Relaxed structures: YBiO2F2

One point defect at a time was put into YBiO2F2: F vacancy; O interstitial. The perfect cell has 24 atoms. Its lattice was held, and the atoms relaxed.

YBiO2F2 (P-4m2), relaxed in HSE06 (VASP):
{"group": "P-4m2", "cell": {"a": 3.885, "c": 5.571}, "sites": [["Bi", "1c", 0.5, 0.5, 0.5], ["F", "2g", 0, 0.5, 0.7851], ["O", "2g", 0, 0.5, 0.2573], ["Y", "1a", 0, 0, 0]]}

A neutral F vacancy in YBiO2F2 (P-4m2), 24-atom cell, spin-polarized, relaxed in HSE06 (VASP):
23
Lattice="0 7.7694 0 -7.7694 0 0 3.8847 -3.8847 5.5713" pbc="T T T"
Y -3.885 0.092 0.075
Y -3.885 3.793 0.075
O -3.885 5.827 1.139
F -5.875 -0.014 1.26
F -1.894 -0.014 1.26
O -3.885 1.942 1.317
O 0 1.942 1.306
F -5.875 3.899 1.26
F -1.894 3.899 1.26
O 0 5.827 1.484
Bi -1.9 5.827 2.741
Bi 1.9 5.827 2.741
Bi -1.762 1.942 2.906
Bi 1.762 1.942 2.906
F 0 -1.942 4.238
O -1.88 0.001 4.187
O 1.88 0.001 4.187
O -1.88 3.884 4.187
O 1.88 3.884 4.187
F -3.885 -1.942 4.284
F -3.885 1.942 4.395
Y -3.885 -3.856 5.544
Y -3.885 -0.028 5.544

A neutral F vacancy in YBiO2F2 (P-4m2), 24-atom cell, spin-polarized, relaxed in PBEsol (Quantum ESPRESSO):
23
Lattice="0 7.7348 0 -7.7348 0 0 3.8674 -3.8674 5.5604" pbc="T T T"
Y -3.867 0.089 0.067
Y -3.867 3.778 0.067
O -3.867 5.801 1.163
F -5.839 -0.004 1.259
F -1.896 -0.004 1.259
O -3.867 1.934 1.329
O 0 1.934 1.289
F -5.839 3.872 1.259
F -1.896 3.872 1.259
O 0 5.801 1.432
Bi -5.827 5.801 2.738
Bi -1.908 5.801 2.738
Bi -1.767 1.934 2.889
Bi 1.767 1.934 2.889
F 0 -1.934 4.244
O -1.88 -0.007 4.196
O 1.88 -0.007 4.196
O -1.88 3.874 4.196
O 1.88 3.874 4.196
F -3.867 -1.934 4.27
F -3.867 1.934 4.355
Y -3.867 -3.851 5.537
Y -3.867 -0.017 5.537

A neutral F vacancy in YBiO2F2 (P-4m2), 24-atom cell, spin-polarized, relaxed in r2SCAN (VASP):
23
Lattice="0 7.7739 0 -7.7739 0 0 3.8869 -3.8869 5.5821" pbc="T T T"
Y -3.887 0.092 0.071
Y -3.887 3.795 0.071
O -3.887 5.83 1.151
F -5.873 -0.009 1.27
F -1.901 -0.009 1.27
O -3.887 1.943 1.324
O 0 1.943 1.295
F -5.873 3.896 1.27
F -1.901 3.896 1.27
O 0 5.83 1.461
Bi -1.91 5.83 2.746
Bi 1.91 5.83 2.746
Bi -1.766 1.943 2.909
Bi 1.766 1.943 2.909
F 0 -1.943 4.246
O -1.888 -0.004 4.206
O 1.888 -0.004 4.206
O -1.888 3.891 4.206
O 1.888 3.891 4.206
F -3.887 -1.943 4.281
F -3.887 1.943 4.381
Y -3.887 -3.865 5.555
Y -3.887 -0.022 5.555

A neutral O interstitial in YBiO2F2 (P-4m2), 24-atom cell, relaxed in HSE06 (VASP):
25
Lattice="0 7.7694 0 -7.7694 0 0 3.8847 -3.8847 5.5713" pbc="T T T"
Y -3.838 3.889 0.036
Y -7.674 0.004 0.071
F -1.904 0.004 1.037
F -5.753 0.004 1.176
F -5.828 3.889 1.276
F -1.9 3.889 1.281
O -3.8 2.034 1.378
O -3.8 5.744 1.378
O 0.021 1.95 1.458
O 0.021 5.828 1.458
Bi -2.032 2.011 2.701
Bi -2.032 5.767 2.701
Bi 1.86 1.98 2.803
Bi 1.86 5.798 2.803
O -3.036 0.004 3.392
O 1.727 3.889 3.986
O -2.009 3.889 4.086
O 1.842 0.004 4.246
F -3.999 -2.054 4.436
F -0.037 -1.931 4.352
O -1.999 0.004 4.427
F -0.037 1.94 4.352
F -3.999 2.062 4.436
Y 3.816 0.004 5.523
Y 0.013 3.889 5.51

A neutral O interstitial in YBiO2F2 (P-4m2), 24-atom cell, relaxed in PBEsol (Quantum ESPRESSO):
25
Lattice="0 7.7348 0 -7.7348 0 0 3.8674 -3.8674 5.5604" pbc="T T T"
Y -3.835 3.872 0.03
Y -7.683 0.004 0.05
F -1.909 0.004 1.079
F -5.758 0.004 1.179
F -5.815 3.872 1.266
F -1.924 3.872 1.257
O -0.001 1.95 1.435
O -3.826 2.009 1.366
O -3.826 5.734 1.366
O -0.001 5.794 1.435
Bi -1.996 2 2.705
Bi -1.996 5.743 2.705
Bi 1.891 1.958 2.793
Bi 1.891 5.785 2.793
O -3.048 0.004 3.384
O 1.799 3.872 4.049
O -1.974 3.872 4.101
O 1.844 0.004 4.228
F -0.038 -1.925 4.338
F -0.038 1.933 4.338
F -3.959 -2.031 4.419
O -1.978 0.004 4.4
F -3.959 2.039 4.419
Y 3.805 0.004 5.525
Y 0.007 3.872 5.508

A neutral O interstitial in YBiO2F2 (P-4m2), 24-atom cell, relaxed in r2SCAN (VASP):
25
Lattice="0 7.7739 0 -7.7739 0 0 3.8869 -3.8869 5.5821" pbc="T T T"
Y -3.848 3.891 0.033
Y -7.705 0.004 0.058
F -1.912 0.004 1.069
F -5.774 0.004 1.188
F -5.839 3.891 1.272
F -1.92 3.891 1.28
O -3.826 2.025 1.376
O -3.826 5.757 1.376
O 0.009 1.958 1.452
O 0.009 5.825 1.452
Bi -2.019 2.008 2.712
Bi -2.019 5.774 2.712
Bi 1.886 1.974 2.808
Bi 1.886 5.809 2.808
O -3.075 0.004 3.381
O 1.784 3.891 4.035
O -1.994 3.891 4.109
O 1.848 0.004 4.251
F -3.987 -2.045 4.437
F -0.036 -1.934 4.353
O -1.991 0.004 4.411
F -0.036 1.942 4.353
F -3.987 2.054 4.437
Y 3.821 0.004 5.545
Y 0.007 3.891 5.529
